Relaxed structures: RuSi

One point defect at a time was put into RuSi: Si vacancy; Ru-on-Si antisite; Ru vacancy. The perfect cell has 32 atoms. Its lattice was held, and the atoms relaxed.

A neutral Ru-on-Si antisite in RuSi (P213), 32-atom cell, relaxed in PBEsol (VASP):
{"group": "R3", "cell": {"a": 13.266, "c": 8.124}, "sites": [["Ru", "3a", 0, 0, 0.111], ["Ru", "3a", 0, 0, 0.4124], ["Ru", "9b", 0.0003, 0.4997, 0.3803], ["Ru", "9b", 0.0427, 0.7053, 0.2063], ["Ru", "9b", 0.0446, 0.2044, 0.1997], ["Ru", "9b", 0.1253, 0.0056, 0.871], ["Ru", "9b", 0.1582, 0.4514, 0.2056], ["Si", "9b", 0.001, 0.4999, 0.0872], ["Si", "9b", 0.0225, 0.385, 0.6333], ["Si", "9b", 0.0241, 0.8855, 0.6348], ["Si", "9b", 0.0283, 0.8101, 0.9722], ["Si", "9b", 0.1923, 0.72, 0.9687]]}
